Computed properties of Sc2B2S5O (C2)

Sc2B2S5O was derived from InBO3 (R-3c) by replacing In by Al, then replacing Al by Sc, then replacing 83.3% of the O by S in an ordered pattern.

Method
We optimised the atoms and lattice with plane-wave PBE, keeping the symmetry. We then ran the hybrid B3LYP on the result. For comparison we relaxed it with the machine-learned potential MACE-MPA-0.

Computing times, on virtual CPUs of a shared Intel Xeon (Granite Rapids) server
Method | k-points | One run
PBE | 6×6×6 | 1.8 min on 1 CPU
r2SCAN | 6×6×6 | 2 min on 4 CPUs
B3LYP | 4×4×4 | 5.9 min on 2 CPUs
MACE-MPA-0 | n/a | under 1 s on 1 CPU
One run is the wall time to compute the 10-atom cell from scratch, at fixed geometry with those k-points, plus any analysis of its bands, orbitals and charges, which differs between methods.

The formation energy's elemental references include the S8 molecule.

Structure
The crystal is monoclinic, C2 (No. 5), with a = 9.989 Å, b = 5.723 Å, c = 7.269 Å, β = 122.1°. Its sites are B 2a (0, 0.736, 0), 2b (0, 0.301, 1/2); S 4c (0.149, 0.117, 0.491), 4c (0.159, 0.896, 0.005), 2a (0, 0.422, 0); O 2b (0, 0.540, 1/2); Sc 4c (0.283, 0.238, 0.277).

Stability
At 0 K, PBE finds no imaginary vibration at the zone centre. Its PBE energy of mixing from ScBO3 and ScBS3 in the R-3c structure is +48 meV/atom.

Properties
Property | Method and value
Band gap (eV) | PBE gives 1.16, B3LYP gives 2.55
Formation energy (eV/atom) | PBE gives −1.348, MACE-MPA-0 gives −1.368
Volume per atom (Å³) | PBE gives 17.61, MACE-MPA-0 gives 17.20
Bulk modulus (GPa) | PBE gives 72, MACE-MPA-0 gives 68
Harmonic-mean hole mass (m_e) | PBE gives 0.60
Shear modulus (GPa) | PBE gives 29, MACE-MPA-0 gives 28

In PBE the gap is indirect; the valence edge is mainly S p; the conduction edge is mainly Sc d.